Relaxed structures from a DFT study of P on Ta's site in Ta3N5 (Cmcm)

They can include metastable forms and reference structures, such as a clean host or a free molecule. Learned potentials proposed many of the starting structures, and made any amorphous part.

A periodic cell (N50PTa29), relaxed in DD-RSH-CAM:
80
Lattice="0 -10.2616 0 0 0 10.2984 -9.6807 -5.1308 0" pbc="T T T"
Ta -7.723 -11.631 0.63
Ta -3.88 -11.644 0.595
Ta -9.679 -6.488 0.623
Ta -5.796 -6.511 0.597
Ta -1.953 -6.498 0.63
N -5.799 -12.25 0.766
N -7.744 -7.108 0.764
N -3.885 -7.122 0.76
N -0.004 -7.074 0.77
N -1.941 -1.979 0.766
N -7.733 -9.763 1.215
N -3.875 -9.796 1.204
N -5.811 -4.663 1.207
N -1.955 -4.634 1.217
N -0.002 -9.794 1.28
N -7.726 -12.716 2.539
N -1.967 -7.59 2.538
Ta -3.869 -8.284 2.579
Ta -7.732 -8.245 2.574
Ta -0.018 -8.217 2.559
N -5.792 -7.572 2.584
Ta -5.843 -3.151 2.584
Ta -1.978 -3.115 2.582
N -3.898 -2.442 2.589
N -0.005 -2.408 2.601
N -7.714 -9.764 3.93
N -3.858 -9.815 3.929
N -5.826 -4.684 3.93
N -1.964 -4.637 3.93
N -9.678 -14.813 4.087
N 0 -6.901 4.143
N -5.87 -12.304 4.438
N -3.815 -7.175 4.432
N -7.718 -7.112 4.39
N -1.965 -1.98 4.393
Ta -3.912 -11.661 4.527
Ta -7.814 -11.613 4.517
Ta -9.676 -6.558 4.495
Ta -5.766 -6.527 4.53
Ta -1.863 -6.487 4.52
P -9.678 -14.29 5.658
Ta -7.717 -8.875 5.77
Ta -3.79 -8.906 5.779
Ta -5.903 -3.774 5.784
Ta -1.964 -3.742 5.771
N -8.133 -13.505 5.926
N -5.751 -8.355 5.913
N -1.528 -8.371 5.928
N -9.675 -8.184 5.879
N -3.921 -3.222 5.911
N -7.764 -10.747 6.35
N -1.913 -5.617 6.346
N 0.001 -0.396 6.345
N -3.838 -10.767 6.36
N -5.833 -5.635 6.358
N -5.874 -12.999 7.649
Ta -3.885 -12.301 7.704
Ta -7.816 -12.246 7.744
N -3.796 -7.871 7.652
N -7.733 -7.792 7.695
Ta -5.768 -7.172 7.708
Ta -1.834 -7.118 7.748
Ta -9.668 -7.044 7.712
N -1.934 -2.657 7.691
N -9.67 -12.761 8.02
N -3.893 -10.757 9.065
N -7.737 -10.723 9.089
N -9.672 -5.575 9.104
N -5.779 -5.628 9.062
N -1.938 -5.594 9.088
N -9.679 -8.252 9.498
N -5.795 -8.284 9.5
N -3.88 -3.155 9.501
N -7.715 -13.41 9.578
N -1.952 -8.287 9.57
Ta -9.679 -13.969 9.714
Ta -7.754 -8.875 9.674
Ta -3.86 -8.903 9.674
Ta -5.82 -3.779 9.678
Ta -1.934 -3.748 9.68

A periodic cell (N50PTa29, charge -1, net moment 1 μB), relaxed in DD-RSH-CAM:
80
Lattice="0 -10.2616 0 0 0 10.2984 -9.6807 -5.1308 0" pbc="T T T"
Ta -7.728 -11.644 0.632
Ta -3.873 -11.623 0.612
Ta -5.825 -6.496 0.62
Ta -1.961 -6.488 0.612
Ta -0.019 -1.337 0.636
N -5.802 -12.238 0.771
N -7.77 -7.1 0.773
N -3.896 -7.098 0.764
N -0.012 -7.09 0.779
N -1.947 -1.965 0.781
N -7.752 -9.783 1.223
N -3.891 -9.781 1.221
N -5.811 -4.644 1.216
N -1.948 -4.637 1.227
N -0.031 -9.779 1.285
N -7.729 -12.697 2.555
Ta -7.747 -8.257 2.563
Ta -3.893 -8.255 2.576
Ta -0.025 -8.212 2.58
N -5.825 -7.57 2.555
N -1.963 -7.596 2.57
Ta -5.827 -3.127 2.595
Ta -1.984 -3.133 2.591
N -3.888 -2.437 2.587
N -0.012 -2.427 2.592
N -7.723 -9.787 3.931
N -3.899 -9.779 3.932
N -5.815 -4.665 3.935
N -1.982 -4.633 3.958
N -9.49 -14.851 4.083
N -0.006 -6.984 4.248
N -5.833 -12.271 4.423
N -7.728 -7.155 4.366
N -3.894 -7.114 4.364
N -1.946 -1.926 4.383
Ta -7.794 -11.623 4.517
Ta -3.893 -11.609 4.548
Ta -9.671 -6.576 4.49
Ta -5.806 -6.519 4.54
Ta -1.9 -6.555 4.591
P -9.262 -14.384 5.663
Ta -7.735 -8.894 5.772
Ta -3.842 -8.844 5.78
Ta -5.793 -3.773 5.776
Ta -1.937 -3.759 5.752
N -7.843 -13.541 5.922
N -5.822 -8.281 5.926
N -9.673 -8.206 5.88
N -1.995 -8.174 5.934
N -3.864 -3.175 5.928
N -9.416 -5.604 6.344
N -7.767 -10.773 6.355
N -3.857 -10.736 6.368
N -5.801 -5.621 6.368
N -1.866 -5.574 6.402
N -5.831 -12.969 7.691
Ta -3.866 -12.259 7.717
N -7.757 -7.856 7.73
Ta -5.811 -7.155 7.736
Ta -1.9 -7.161 7.68
Ta -9.659 -7.074 7.744
N -1.92 -2.625 7.724
Ta -7.794 -12.263 7.758
N -3.908 -7.842 7.757
N 0 -7.701 7.919
N -7.751 -10.737 9.091
N -3.896 -10.734 9.083
N -5.827 -5.609 9.077
N -1.969 -5.593 9.101
N -0.016 -0.448 9.101
N -3.875 -3.141 9.521
N -0.008 -3.126 9.53
N -7.729 -13.41 9.576
N -5.838 -8.274 9.553
N -1.967 -8.282 9.559
Ta -7.773 -8.886 9.686
Ta -3.895 -8.876 9.68
Ta -0.031 -8.828 9.683
Ta -5.814 -3.758 9.676
Ta -1.944 -3.751 9.674

A periodic cell (N50PTa29, charge -2), relaxed in DD-RSH-CAM:
80
Lattice="0 -10.2616 0 0 0 10.2984 -9.6807 -5.1308 0" pbc="T T T"
Ta -7.734 -11.639 0.618
Ta -3.869 -11.627 0.614
Ta -5.826 -6.499 0.625
Ta -1.951 -6.484 0.616
Ta -0.016 -1.344 0.626
N -5.803 -12.238 0.771
N -7.768 -7.098 0.774
N -3.892 -7.095 0.767
N -0.009 -7.09 0.772
N -1.945 -1.963 0.778
N -7.753 -9.789 1.226
N -3.895 -9.784 1.224
N -5.803 -4.644 1.218
N -1.942 -4.634 1.231
N -0.033 -9.782 1.27
N -7.731 -12.703 2.56
Ta -7.76 -8.266 2.565
Ta -3.899 -8.252 2.571
Ta -0.015 -8.237 2.595
N -5.831 -7.577 2.55
N -1.958 -7.6 2.573
Ta -5.818 -3.12 2.592
Ta -1.962 -3.127 2.601
N -3.879 -2.433 2.587
N -0.007 -2.443 2.578
N -7.74 -9.803 3.936
N -3.902 -9.775 3.932
N -5.813 -4.66 3.929
N -9.465 -14.87 4.047
N -1.967 -4.63 3.956
N -3.909 -7.098 4.343
N -0.01 -7.022 4.284
N -5.817 -12.269 4.41
N -7.724 -7.159 4.361
N -1.928 -1.916 4.387
Ta -7.793 -11.658 4.528
Ta -9.643 -6.524 4.514
Ta -5.815 -6.509 4.542
Ta -3.874 -11.61 4.552
Ta -1.915 -6.562 4.594
P -9.355 -14.312 5.691
Ta -1.926 -3.754 5.75
Ta -7.752 -8.909 5.758
Ta -3.875 -8.839 5.776
Ta -5.8 -3.764 5.769
N -7.8 -13.523 5.925
N -9.668 -8.274 5.896
N -5.833 -8.269 5.928
N -2.068 -8.137 5.938
N -3.857 -3.156 5.925
N -9.385 -5.636 6.33
N -7.751 -10.778 6.361
N -3.869 -10.731 6.373
N -5.8 -5.618 6.368
N -1.884 -5.57 6.402
N -5.81 -12.974 7.707
Ta -7.786 -12.289 7.726
Ta -3.861 -12.258 7.713
N -7.752 -7.856 7.741
Ta -1.915 -7.155 7.68
Ta -9.647 -7.066 7.714
Ta -5.82 -7.149 7.739
N -1.914 -2.62 7.727
N -3.924 -7.84 7.779
N -0.006 -7.696 7.909
N -7.747 -10.741 9.09
N -3.893 -10.73 9.086
N -5.826 -5.606 9.081
N -1.968 -5.592 9.104
N -0.017 -0.447 9.095
N -3.867 -3.139 9.529
N -0.006 -3.132 9.539
N -7.727 -13.416 9.566
N -5.843 -8.274 9.565
N -1.97 -8.28 9.56
Ta -7.779 -8.894 9.679
Ta -3.902 -8.872 9.678
Ta -0.03 -8.825 9.674
Ta -5.808 -3.752 9.675
Ta -1.937 -3.751 9.675

A periodic cell (N50PTa29, charge +1, net moment 1 μB), relaxed in DD-RSH-CAM:
80
Lattice="0 -10.2616 0 0 0 10.2984 -9.6807 -5.1308 0" pbc="T T T"
Ta -7.72 -11.629 0.631
Ta -3.879 -11.646 0.589
Ta -9.677 -6.496 0.61
Ta -5.793 -6.516 0.601
Ta -1.955 -6.502 0.627
N -5.8 -12.25 0.772
N -7.743 -7.112 0.763
N -3.881 -7.125 0.759
N -0.002 -7.086 0.777
N -1.937 -1.981 0.764
N -7.734 -9.765 1.213
N -3.868 -9.795 1.198
N -5.813 -4.665 1.202
N -1.957 -4.638 1.208
N -0.009 -9.795 1.279
Ta -0.02 -8.254 2.527
N -7.745 -12.701 2.563
Ta -7.733 -8.25 2.564
Ta -3.864 -8.292 2.578
N -5.792 -7.585 2.582
N -1.955 -7.585 2.552
Ta -5.844 -3.147 2.574
Ta -1.969 -3.115 2.561
N -3.897 -2.456 2.586
N 0 -2.403 2.596
N -7.777 -9.789 3.925
N -3.869 -9.82 3.918
N -5.828 -4.684 3.921
N -1.905 -4.647 3.917
N -9.626 -14.824 4.072
N -0.018 -6.941 4.234
N -5.858 -12.311 4.439
N -3.836 -7.186 4.445
N -7.722 -7.133 4.39
N -1.96 -1.994 4.388
Ta -3.892 -11.658 4.515
Ta -7.757 -11.616 4.542
Ta -9.673 -6.552 4.487
Ta -5.793 -6.512 4.513
Ta -1.931 -6.464 4.536
P -9.613 -14.287 5.637
Ta -7.768 -8.88 5.777
Ta -3.922 -8.898 5.784
Ta -5.87 -3.78 5.791
Ta -1.964 -3.737 5.782
N -8.108 -13.495 5.916
N -5.794 -8.384 5.91
N -1.392 -8.306 5.897
N -3.916 -3.227 5.903
N -0.005 -3.052 5.879
N -3.862 -10.772 6.349
N -5.837 -5.649 6.347
N -1.98 -5.614 6.349
N -9.656 -5.518 6.337
N -7.745 -10.75 6.357
N -5.865 -13.012 7.649
N -3.796 -7.88 7.618
Ta -3.89 -12.291 7.699
N -7.737 -7.79 7.69
Ta -5.779 -7.162 7.727
Ta -1.828 -7.113 7.747
Ta -9.671 -7.032 7.708
N -1.937 -2.659 7.684
Ta -7.805 -12.248 7.755
N -9.659 -12.739 8.038
N -3.89 -10.761 9.061
N -7.728 -10.726 9.093
N -9.673 -5.573 9.101
N -5.777 -5.629 9.063
N -1.925 -5.597 9.085
N -5.792 -8.285 9.495
N -9.677 -8.244 9.493
N -3.877 -3.152 9.504
N -7.712 -13.413 9.582
N -1.955 -8.286 9.555
Ta -9.677 -13.965 9.703
Ta -7.753 -8.877 9.673
Ta -3.858 -8.912 9.675
Ta -5.814 -3.777 9.677
Ta -1.933 -3.747 9.672
